Relaxed structures: NiGa2S4

Biaxial strain was applied to NiGa2S4 in the (001) plane. Positive strain is tensile. The atoms and the rest of the lattice relaxed, so that the only stress is the imposed one.

NiGa2S4 (C2/m), spin-polarized, relaxed in rev-vdW-DF2 (VASP):
{"group": "C2/m", "cell": {"a": 6.271, "b": 3.609, "c": 12.017, "beta": 90.18}, "sites": [["Ga", "4i", 0.164, 0.5, 0.282], ["Ni", "2a", 0, 0, 0], ["S", "4i", 0.1681, 0.5, 0.6297], ["S", "4i", 0.1689, 0.5, 0.0959]]}

NiGa2S4 (C2/m), -1.5% biaxial strain in the (001) plane, spin-polarized, relaxed in rev-vdW-DF2 (VASP):
{"group": "C2/m", "cell": {"a": 6.177, "b": 3.555, "c": 12.12, "beta": 90.3}, "sites": [["Ga", "4i", 0.1639, 0.5, 0.2812], ["Ni", "2a", 0, 0, 0], ["S", "4i", 0.1678, 0.5, 0.6289], ["S", "4i", 0.1685, 0.5, 0.0964]]}

NiGa2S4 (C2/m), -3% biaxial strain in the (001) plane, spin-polarized, relaxed in rev-vdW-DF2 (VASP):
{"group": "C2/m", "cell": {"a": 6.083, "b": 3.501, "c": 12.227, "beta": 90.33}, "sites": [["Ga", "4i", 0.1635, 0.5, 0.2804], ["Ni", "2a", 0, 0, 0], ["S", "4i", 0.168, 0.5, 0.6282], ["S", "4i", 0.1684, 0.5, 0.0971]]}

NiGa2S4 (C2/m), -4.5% biaxial strain in the (001) plane, spin-polarized, relaxed in rev-vdW-DF2 (VASP):
{"group": "C2/m", "cell": {"a": 5.988, "b": 3.447, "c": 12.328, "beta": 90.37}, "sites": [["Ga", "4i", 0.1629, 0.5, 0.2799], ["Ni", "2a", 0, 0, 0], ["S", "4i", 0.1684, 0.5, 0.6272], ["S", "4i", 0.1687, 0.5, 0.0979]]}

NiGa2S4 (C2/m), -4.5% biaxial strain in the (001) plane, other dimensions held, spin-polarized, relaxed in rev-vdW-DF2 (VASP):
{"group": "C2/m", "cell": {"a": 5.989, "b": 3.447, "c": 12.017, "beta": 90.17}, "sites": [["Ga", "4i", 0.1623, 0.5, 0.285], ["Ni", "2a", 0, 0, 0], ["S", "4i", 0.1681, 0.5, 0.0994], ["S", "4i", 0.1697, 0.5, 0.6205]]}
